Relaxed structures: InAlSe2

In InAlSe2, every Al atom was replaced by Ga or Tl. Each began in the structure of InAlSe2, and the atoms and the lattice relaxed within its symmetry.

InAlSe2 (R3m), relaxed in LDA (GPAW):
{"group": "R3m", "cell": {"a": 3.681, "c": 22.31}, "sites": [["Al", "3a", 0, 0, 0.1666], ["In", "3a", 0, 0, 0.9993], ["Se", "3a", 0, 0, 0.5627], ["Se", "3a", 0, 0, 0.7698]]}

InAlSe2 (R3m), relaxed in AM05 (SIESTA):
{"group": "R3m", "cell": {"a": 3.744, "c": 23.039}, "sites": [["Al", "3a", 0, 0, 0.8335], ["In", "3a", 0, 0, 0.0001], ["Se", "3a", 0, 0, 0.2287], ["Se", "3a", 0, 0, 0.4394]]}

InGaSe2 (R3m), relaxed in PBEsol (VASP):
{"group": "R3m", "cell": {"a": 3.818, "c": 21.163}, "sites": [["Ga", "3a", 0, 0, 0.8322], ["In", "3a", 0, 0, 0.0011], ["Se", "3a", 0, 0, 0.2382], ["Se", "3a", 0, 0, 0.4302]]}

InGaSe2 (R3m), relaxed in LDA (GPAW):
{"group": "R3m", "cell": {"a": 3.781, "c": 20.823}, "sites": [["Ga", "3a", 0, 0, 0.1678], ["In", "3a", 0, 0, 0.9986], ["Se", "3a", 0, 0, 0.5714], ["Se", "3a", 0, 0, 0.7605]]}

InGaSe2 (R3m), relaxed in r2SCAN (VASP):
{"group": "R3m", "cell": {"a": 3.82, "c": 22.441}, "sites": [["Ga", "3a", 0, 0, 0.1678], ["In", "3a", 0, 0, 0.0045], ["Se", "3a", 0, 0, 0.5609], ["Se", "3a", 0, 0, 0.7651]]}

InGaSe2 (R3m), relaxed in AM05 (SIESTA):
{"group": "R3m", "cell": {"a": 3.847, "c": 21.945}, "sites": [["Ga", "3a", 0, 0, 0.1675], ["In", "3a", 0, 0, 0.0007], ["Se", "3a", 0, 0, 0.5651], ["Se", "3a", 0, 0, 0.765]]}

InTlSe2 (R3m), unstable to distortion according to a learned potential, relaxed in PBEsol (VASP):
{"group": "R3m", "cell": {"a": 3.939, "c": 23.084}, "sites": [["In", "3a", 0, 0, 0.0009], ["Se", "3a", 0, 0, 0.2609], ["Se", "3a", 0, 0, 0.4067], ["Tl", "3a", 0, 0, 0.8331]]}

InTlSe2 (R3m), unstable to distortion according to a learned potential, relaxed in LDA (GPAW):
{"group": "R3m", "cell": {"a": 3.895, "c": 22.535}, "sites": [["In", "3a", 0, 0, 0.9989], ["Se", "3a", 0, 0, 0.5916], ["Se", "3a", 0, 0, 0.7406], ["Tl", "3a", 0, 0, 0.1672]]}

InTlSe2 (R3m), unstable to distortion according to a learned potential, relaxed in r2SCAN (VASP):
{"group": "R3m", "cell": {"a": 3.953, "c": 24.046}, "sites": [["In", "3a", 0, 0, 0.9994], ["Se", "3a", 0, 0, 0.5962], ["Se", "3a", 0, 0, 0.7357], ["Tl", "3a", 0, 0, 0.167]]}

InTlSe2 (R3m), unstable to distortion according to a learned potential, relaxed in AM05 (SIESTA):
{"group": "R3m", "cell": {"a": 3.971, "c": 23.706}, "sites": [["In", "3a", 0, 0, 0.9992], ["Se", "3a", 0, 0, 0.5952], ["Se", "3a", 0, 0, 0.7374], ["Tl", "3a", 0, 0, 0.1665]]}

InGaSe2 (R3m), held on the lattice of InAlSe2, relaxed in PBEsol (VASP):
{"group": "R3m", "cell": {"a": 3.715, "c": 22.66}, "sites": [["Ga", "3a", 0, 0, 0.1668], ["In", "3a", 0, 0, 0.0005], ["Se", "3a", 0, 0, 0.5643], ["Se", "3a", 0, 0, 0.7667]]}

InGaSe2 (R3m), held on the lattice of InAlSe2, relaxed in LDA (GPAW):
{"group": "R3m", "cell": {"a": 3.682, "c": 22.297}, "sites": [["Ga", "3a", 0, 0, 0.8332], ["In", "3a", 0, 0, 0.0004], ["Se", "3a", 0, 0, 0.2341], ["Se", "3a", 0, 0, 0.4341]]}

InGaSe2 (R3m), held on the lattice of InAlSe2, relaxed in r2SCAN (VASP):
{"group": "R3m", "cell": {"a": 3.742, "c": 23.083}, "sites": [["Ga", "3a", 0, 0, 0.1674], ["In", "3a", 0, 0, 0.0074], ["Se", "3a", 0, 0, 0.5585], ["Se", "3a", 0, 0, 0.765]]}

InGaSe2 (R3m), held on the lattice of InAlSe2, relaxed in AM05 (SIESTA):
{"group": "R3m", "cell": {"a": 3.745, "c": 23.04}, "sites": [["Ga", "3a", 0, 0, 0.1668], ["In", "3a", 0, 0, 0.002], ["Se", "3a", 0, 0, 0.5622], ["Se", "3a", 0, 0, 0.7673]]}
